Crystal record: Ta2Mo2Se7Te (P3m1)

This crystal was built from W2Mo2Se7Te (P3m1; itself made from MoSe2 by substitution) by replacing W by Ta.

Method
The geometry is from PBE+D3(BJ) (our DFT code, 420 eV cutoff) under symmetry constraints.

Computing times, on virtual CPUs of a shared Intel Xeon (Granite Rapids) server
Method | k-points | One run
PBE+D3(BJ) (our DFT code) | 10×10×1 | 89 s on 1 CPU
r2SCAN+rVV10 (VASP) | 10×10×1 | not given
One run is the wall time to compute the 12-atom cell from scratch, at fixed geometry with those k-points, plus any analysis of its bands, orbitals and charges, which differs between methods.

The density of states is a broadened average over interpolated bands, and can be 20% or more from the value at the Fermi level itself.

Properties
Property | PBE+D3(BJ)
Formation energy (eV/atom) | −0.679
Volume per atom (Å³) | 21.08
Bulk modulus (GPa) | 52
Density of states within 0.4 eV of E_F (states/eV per atom) | 0.36
Shear modulus (GPa) | 32
Highest phonon at Γ (cm⁻¹) | 336

It has no band gap in PBE+D3(BJ), and the states at the Fermi level are mainly Ta d and Se p.

Stability
At 0 K, PBE+D3(BJ) finds no imaginary vibration at the zone centre.

Structure
data_Ta2Mo2Se7Te
_symmetry_space_group_name_H-M 'P3m1'
_symmetry_Int_Tables_number 156
_cell_length_a 3.379
_cell_length_b 3.379
_cell_length_c 25.591
_cell_angle_alpha 90
_cell_angle_beta 90
_cell_angle_gamma 120
loop_
_atom_site_label
_atom_site_fract_x
_atom_site_fract_y
_atom_site_fract_z
Se1 0.6667 0.3333 0.5586
Se2 0.3333 0.6667 0.8075
Se3 0.6667 0.3333 0.6911
Se4 0.3333 0.6667 0.9356
Se5 0.3333 0.6667 0.3099
Se6 0.6667 0.3333 0.194
Se7 0.3333 0.6667 0.4424
Mo1 0.6667 0.3333 0.8716
Mo2 0.3333 0.6667 0.1308
Te1 0.6667 0.3333 0.0574
Ta1 0.3333 0.6667 0.6248
Ta2 0.6667 0.3333 0.3762